Crystal record: Ag5Au3 (P4/mmm)

Ag5Au3 was built from Ag5Cu3 (P4/mmm) by replacing Cu by Au.

We optimised the atoms and lattice with plane-wave r2SCAN in VASP, keeping the symmetry. For comparison we relaxed it with PBEsol (VASP), the machine-learned potential PET-MAD-S 1.6 and SOGGA11 (VASP).

Computing times, on virtual CPUs of a shared AMD EPYC server
Method | k-points | One run
r2SCAN (VASP) | 13×13×3 | not given
r2SCAN (GPAW) | 13×13×3 | 3.2 min on 8 CPUs
PBEsol (VASP) | 13×13×3 | not given
SOGGA11 (VASP) | 13×13×3 | not given
PET-MAD-S 1.6 | n/a | under 1 s on 1 CPU
One run is the wall time to compute the 8-atom cell from scratch, at fixed geometry with those k-points, plus any analysis of its bands, orbitals and charges, which differs between methods.

SOGGA11 is a GGA of the Minnesota family, which keeps the gradient expansion to second order and was otherwise fitted to molecules. The density of states is a broadened average over interpolated bands, and can be 20% or more from the value at the Fermi level itself.

Formation energy (eV/atom): r2SCAN gives −0.023, PBEsol gives −0.018, PET-MAD-S 1.6 gives −0.016, SOGGA11 gives −0.016
Volume per atom (Å³): r2SCAN gives 17.39, PBEsol gives 16.75, PET-MAD-S 1.6 gives 17.58, SOGGA11 gives 18.01
Bulk modulus (GPa): PET-MAD-S 1.6 gives 96
Density of states at E_F (states/eV per atom): r2SCAN gives 0.24, PBEsol gives 0.25, SOGGA11 gives 0.26

It has no band gap in r2SCAN, and the states at the Fermi level are mainly Ag p, Au d and Ag d.

At 0 K, PET-MAD-S 1.6 finds no imaginary vibration in a supercell of 32 atoms.

data_Ag5Au3
_symmetry_space_group_name_H-M 'P4/mmm'
_symmetry_Int_Tables_number 123
_cell_length_a 2.888
_cell_length_b 2.888
_cell_length_c 16.674
_cell_angle_alpha 90
_cell_angle_beta 90
_cell_angle_gamma 90
loop_
_atom_site_label
_atom_site_fract_x
_atom_site_fract_y
_atom_site_fract_z
Au1 0 0 0
Au2 0.5 0.5 0.1268
Ag1 0 0 0.5
Ag2 0 0 0.2514
Ag3 0.5 0.5 0.3756